Relaxed structures: CuSiSb2

Hydrostatic pressure was applied to CuSiSb2. The atoms and the lattice relaxed at each pressure.

CuSiSb2 (P4/mmm), at 2 GPa, relaxed in PBEsol (GPAW):
{"group": "P4/mmm", "cell": {"a": 3.243, "c": 7.244}, "sites": [["Cu", "1b", 0, 0, 0.5], ["Sb", "2h", 0.5, 0.5, 0.2627], ["Si", "1a", 0, 0, 0]]}

CuSiSb2 (P4/mmm), at 4 GPa, relaxed in PBEsol (GPAW):
{"group": "P4/mmm", "cell": {"a": 3.221, "c": 7.188}, "sites": [["Cu", "1b", 0, 0, 0.5], ["Sb", "2h", 0.5, 0.5, 0.2622], ["Si", "1a", 0, 0, 0]]}

CuSiSb2 (P4/mmm), at 6 GPa, relaxed in PBEsol (GPAW):
{"group": "P4/mmm", "cell": {"a": 3.204, "c": 7.133}, "sites": [["Cu", "1b", 0, 0, 0.5], ["Sb", "2h", 0.5, 0.5, 0.2618], ["Si", "1a", 0, 0, 0]]}
